Cubic Zr3As from first principles

This crystal was built from Nb3As (Pm-3n) by replacing Nb by Zr.

Method
The geometry is from r2SCAN (500 eV cutoff) under symmetry constraints. Values from the hybrid HSE06, PBEsol and the machine-learned potential PET-OMat-S follow a separate relaxation.

Computing times, on virtual CPUs of a shared AMD EPYC server
Method | k-points | One run
r2SCAN | 7×7×7 | 26 s on 1 CPU
PBEsol | 7×7×7 | 17 s on 1 CPU
r2SCAN+SOC | 7×7×7 | 46 s on 1 CPU
HSE06 | 6×6×6 | 26 s on 6 CPUs
HISS | 6×6×6 | 29 s on 6 CPUs
PET-OMat-S | n/a | under 1 s on 1 CPU
One run is the wall time to compute the 8-atom cell from scratch, at fixed geometry with those k-points, plus any analysis of its bands, orbitals and charges, which differs between methods.

r2SCAN: This metal's phonons change too much with the k-mesh or smearing to give. HSE06 tends to make a metal's bands too wide and its moments too large, so a GGA is often nearer to measurement. The density of states is a broadened average over interpolated bands, and can be 20% or more from the value at the Fermi level itself.

Structure
data_Zr3As
_symmetry_space_group_name_H-M 'Pm-3n'
_symmetry_Int_Tables_number 223
_cell_length_a 5.454
_cell_length_b 5.454
_cell_length_c 5.454
_cell_angle_alpha 90
_cell_angle_beta 90
_cell_angle_gamma 90
loop_
_atom_site_label
_atom_site_fract_x
_atom_site_fract_y
_atom_site_fract_z
As1 0 0 0
Zr1 0 0.5 0.25

Stability
At 0 K, r2SCAN finds no imaginary vibration in a supercell of 64 atoms.

Properties
Property | r2SCAN | HSE06 | PBEsol | PET-OMat-S
Formation energy (eV/atom) | −0.471 | −0.444 | −0.476 | −0.431
Volume per atom (Å³) | 20.28 | 20.14 | 19.59 | 20.46
Bulk modulus (GPa) | n/a | 109 | 115 | 100
Density of states at E_F (states/eV per atom) | 1.19 | 1.04 | 1.29 | n/a
Shear modulus (GPa) | n/a | 35 | 39 | 35
Debye temperature from elasticity (K) | n/a | 270 | 285 | 270
Highest phonon at Γ (cm⁻¹) | n/a | n/a | 226 | 225

It has no band gap in r2SCAN, and the states at the Fermi level are mainly Zr d. It has none in HSE06 or HISS either.